TiPtIn (P63/mmc)

TiPtIn was derived from TiPtAl (P63/mmc) by replacing Al by In.

Method
We optimised the atoms and lattice with plane-wave r2SCAN in VASP, keeping the symmetry. We then ran the hybrid HSE06 (VASP) and RPA@r2SCAN (VASP) on the result. For comparison we relaxed it with PBEsol (Quantum ESPRESSO).

Computing times, on virtual CPUs of a shared Intel Xeon server
Method | k-points | One run
r2SCAN (VASP) | 10×10×7 | not given
r2SCAN (GPAW) | 10×10×7 | 2 min on 6 CPUs
PBEsol (Quantum ESPRESSO) | 10×10×7 | not given
MS-B86bl (VASP) | 10×10×7 | not given
LAK (VASP) | 10×10×7 | not given
HSE06 (VASP) | 8×8×6 | not given
RPA@r2SCAN (VASP) | n/a | not given
PBEsol+DMFT (w2dynamics) | 12×12×10 | not given
One run is the wall time to compute the 6-atom cell from scratch, at fixed geometry with those k-points, plus any analysis of its bands, orbitals and charges, which differs between methods. HSE06 (VASP) takes its exact exchange from every second k-point along each axis. The RPA's time for a cell covers about twenty starts of its program, on the primitive cell and several k-meshes, which count as one run. DMFT's k-points and times are for primitive cells, which can have fewer atoms, and one run covers its bands and all the iterations of its loop.

The RPA's numerical error is about 5 meV per atom in a crystal with a clear gap and 15 in one without, or at times three times that, so it doesn't resolve smaller differences. HSE06 tends to make a metal's bands too wide and its moments too large, so a GGA is often nearer to measurement. The density of states is a broadened average over interpolated bands, and can be 20% or more from the value at the Fermi level itself.

Structure
The crystal is hexagonal (P63/mmc). Its primitive cell in POSCAR format:
TiPtIn
1.0
4.6233 0 0
-2.3116 4.0039 0
0 0 5.6343
In Ti Pt
2 2 2
Direct
0.3333 0.6667 0.75
0.6667 0.3333 0.25
0 0 0
0 0 0.5
0.3333 0.6667 0.25
0.6667 0.3333 0.75

Stability
At 0 K, the machine-learned potential PET-MAD-S 1.6 finds no imaginary vibration in a supercell of 48 atoms.

Properties
Property | r2SCAN | HSE06 | PBEsol | RPA@r2SCAN
Formation energy (eV/atom) | −0.656 | n/a | −0.585 | −0.634
Volume per atom (Å³) | 17.38 | n/a | 16.99 | n/a
Density of states at E_F (states/eV per atom) | 0.63 | 0.36 | 0.67 | n/a

It has no band gap in r2SCAN, and the states at the Fermi level are mainly Ti d. It has none in HSE06 either. Dynamical mean-field theory (PBEsol+DMFT in w2dynamics; U = 3.7 eV and J = 0.57 eV on Ti d) describes the paramagnet at 600 K. Such results depend on U and J. The paramagnet is a Fermi liquid. It has a mass enhancement of 1.2 and no large unscreened d moment.